Relaxed structures: WSSe

In WSSe, every W atom was replaced by Nb, Mo or Re. Each began in the structure of WSSe, and the atoms and the lattice relaxed within its symmetry.

ReSSe (R3m), held on the lattice of WSSe, relaxed in PBE+D3(BJ) (GPAW):
{"group": "R3m", "cell": {"a": 3.218, "c": 18.533}, "sites": [["Re", "3a", 0, 0, 0.0048], ["S", "3a", 0, 0, 0.751], ["Se", "3a", 0, 0, 0.5755]]}
